Relaxed structures: CsTaOCl4

In CsTaOCl4, a fraction x of the Cl atoms was replaced by Br. Every composition used one cell of 7 atoms with 4 of these sites, and the atoms and the lattice relaxed.

CsTaOCl4 (C2), relaxed in PBEsol (doubtful: two programs disagree under PBEsol):
{"group": "C2", "cell": {"a": 12.821, "b": 3.931, "c": 7.944, "beta": 109.91}, "sites": [["Cl", "4c", 0.1358, 0.5045, 0.36], ["Cl", "4c", 0.1425, 0.503, 0.7861], ["Cs", "2a", 0, 0.9994, 0], ["O", "2b", 0, 0.9947, 0.5], ["Ta", "2b", 0, 0.4591, 0.5]]}

CsTaOCl4 (C2), relaxed in r2SCAN+D3(BJ)-ATM:
{"group": "C2", "cell": {"a": 12.306, "b": 3.947, "c": 8.091, "beta": 111.21}, "sites": [["Cl", "4c", 0.1392, 0.5057, 0.3612], ["Cl", "4c", 0.1528, 0.5029, 0.7858], ["Cs", "2a", 0, 0.0005, 0], ["O", "2b", 0, 0.9964, 0.5], ["Ta", "2b", 0, 0.4543, 0.5]]}

CsTaOBrCl3 (P1), relaxed in PBEsol:
7
Lattice="6.6555 -1.9568 0.2206 6.6586 1.9685 0.2214 -2.65 -0.0005 7.5529" pbc="T T T"
Cl 4.291 0.018 1.871
Br 7.616 0.02 2.952
Ta 5.328 -0.148 4.013
O 5.33 1.947 4.015
Cl 3.182 0.022 5.021
Cl 6.336 0.015 6.172
Cs 10.575 0.009 7.937

CsTaOBr2Cl2 (C2), relaxed in PBEsol (doubtful: two programs disagree under PBEsol):
{"group": "C2", "cell": {"a": 12.936, "b": 3.924, "c": 8.19, "beta": 111.35}, "sites": [["Br", "4c", 0.1573, 0.5028, 0.7974], ["Cl", "4c", 0.1311, 0.5041, 0.3608], ["Cs", "2a", 0, 0.9999, 0], ["O", "2b", 0, 0.9941, 0.5], ["Ta", "2b", 0, 0.4606, 0.5]]}

CsTaOBr2Cl2 (C2), relaxed in r2SCAN+D3(BJ)-ATM:
{"group": "C2", "cell": {"a": 12.669, "b": 3.942, "c": 8.342, "beta": 111.85}, "sites": [["Br", "4c", 0.1624, 0.5033, 0.7948], ["Cl", "4c", 0.1332, 0.5052, 0.3627], ["Cs", "2a", 0, 0.0007, 0], ["O", "2b", 0, 0.9958, 0.5], ["Ta", "2b", 0, 0.4547, 0.5]]}

CsTaOBr3Cl (P1), relaxed in PBEsol:
7
Lattice="6.637 -1.9564 -0.0037 6.6393 1.965 -0.0032 -2.9148 -0.0006 7.7198" pbc="T T T"
Br 4.019 0.014 1.611
Br 7.441 0.018 2.769
Ta 5.177 -0.145 3.871
O 5.179 1.941 3.874
Cl 3.055 0.019 4.924
Br 6.306 0.012 6.156
Cs 10.27 0.008 7.647

CsTaOBr4 (C2), relaxed in PBEsol:
{"group": "C2", "cell": {"a": 13.544, "b": 3.918, "c": 8.32, "beta": 108.69}, "sites": [["Br", "4c", 0.1382, 0.5033, 0.3562], ["Br", "4c", 0.1435, 0.5019, 0.786], ["Cs", "2a", 0, 0.9998, 0], ["O", "2b", 0, 0.9943, 0.5], ["Ta", "2b", 0, 0.4639, 0.5]]}
